Relaxed structures: Co3Ni4Cu

In Co3Ni4Cu, every Cu atom was replaced by Fe or Ag. Each began in the structure of Co3Ni4Cu, and the atoms and the lattice relaxed within its symmetry.

Co3Ni4Ag (P2/m), held on the lattice of Co3Ni4Cu, spin-polarized, relaxed in PBE (Quantum ESPRESSO):
{"group": "P2/m", "cell": {"a": 4.312, "b": 4.985, "c": 4.346, "beta": 109.45}, "sites": [["Ag", "1b", 0, 0.5, 0], ["Co", "1h", 0.5, 0.5, 0.5], ["Co", "2k", 0, 0.2352, 0.5], ["Ni", "1a", 0, 0, 0], ["Ni", "1g", 0.5, 0, 0.5], ["Ni", "2j", 0.5, 0.2402, 0]]}
